Magnetic moments of Ho5Ni2Bi (I4/mcm)

The starting structure is Materials Project mp-1189131.

VASP relaxed the atoms and the lattice in PBE, with PBE PAW potentials (Ni_pv, Ho_3, Bi), a 520 eV cutoff, Gaussian smearing of 0.1 eV and 5×5×5 k-points along the computed cell's own vectors. The spins are collinear and spin–orbit coupling is left out, so no moment has an orbital part. An atom's moment is the part within a sphere round it, so the atoms' moments needn't add up to the cell's.

Computing times, on virtual CPUs of a shared server
Method | k-points | Work | Runs | Total CPU time
PBE (VASP) | 5×5×5 | 1 cell of 16 atoms, relaxed | 5 | 4.6 h
A total includes any relaxation, mostly from another method's geometry, and further runs for band edges, spin states, other properties or references, whose cells and meshes can differ.

The 4f electrons of Ho are frozen in the core, as in Ho³⁺, so no computed moment includes theirs. By Hund's rules the free ion has 10 μB, from spin and orbit together, and a crystal's field can lower that. The PBE formation energy is against the pure elements, each relaxed by the same method, and has no fitted corrections. In a test on known compounds, such values lay typically 0.05 eV per atom from measured enthalpies, and over 0.18 in one case of ten. It doesn't show whether the crystal is stable against other compounds.

Net spin moment of the 16-atom cell, without the 4f electrons of Ho: PBE gives 0.00 μB
Formation energy: PBE gives −0.468 eV/atom
Volume: PBE gives 24.63 Å³ per atom

In PBE the state given has no atom with a moment of 0.1 μB or more, and no gap or one of under 0.1 eV. Its spins started with sizes of 1.5 μB on Ni. The crystal was first relaxed from a start with parallel spins, and two other patterns of signs were then tried at that geometry. Both ended with much the same moments as the first. An order that wasn't tried may lie lower. The relaxation kept the symmetry of the atoms and their starting spins. Any distortions of under 0.02 Å were then averaged out.

The crystal is tetragonal, I4/mcm (No. 140), with a = 7.645 Å, c = 13.486 Å. These and the sites are of the conventional cell, and the computed one has 16 atoms.

Element | Site | Position | Spin moment in PBE, without the 4f electrons of Ho (μB)
Ni | 8h | 0.3681, 0.1319, 0 | 0.00
Ho | 4c | 0, 0, 0 | 0.00
Ho | 16l | 0.1560, 0.3440, 0.1335 | 0.00
Bi | 4a | 0, 0, 1/4 | 0.00